Relaxed structures: AgIn2

In AgIn2, a fraction x of the Ag atoms was replaced by Ni. Every composition used one cell of 12 atoms with 4 of these sites, and the atoms and the lattice relaxed.

AgIn2 (I4/mcm), relaxed in PBE:
{"group": "I4/mcm", "cell": {"a": 7.011, "c": 5.698}, "sites": [["Ag", "4a", 0, 0, 0.25], ["In", "8h", 0.1549, 0.3451, 0]]}

NiAg3In8 (P422), relaxed in r2SCAN:
{"group": "P422", "cell": {"a": 6.762, "c": 5.608}, "sites": [["Ag", "1b", 0, 0, 0.5], ["Ag", "1c", 0.5, 0.5, 0], ["Ag", "1d", 0.5, 0.5, 0.5], ["In", "8p", 0.1475, 0.3319, 0.236], ["Ni", "1a", 0, 0, 0]]}

NiAgIn4 (I422), relaxed in PBE:
{"group": "I422", "cell": {"a": 6.737, "c": 5.584}, "sites": [["Ag", "2b", 0, 0, 0.5], ["In", "8j", 0.1613, 0.3387, 0.25], ["Ni", "2a", 0, 0, 0]]}

NiAgIn4 (I422), relaxed in r2SCAN:
{"group": "I422", "cell": {"a": 6.666, "c": 5.484}, "sites": [["Ag", "2b", 0, 0, 0.5], ["In", "8j", 0.1615, 0.3385, 0.25], ["Ni", "2a", 0, 0, 0]]}

Ni3AgIn8 (P422), relaxed in r2SCAN:
{"group": "P422", "cell": {"a": 6.473, "c": 5.554}, "sites": [["Ag", "1c", 0.5, 0.5, 0], ["In", "8p", 0.1613, 0.3212, 0.2581], ["Ni", "1a", 0, 0, 0], ["Ni", "1b", 0, 0, 0.5], ["Ni", "1d", 0.5, 0.5, 0.5]]}
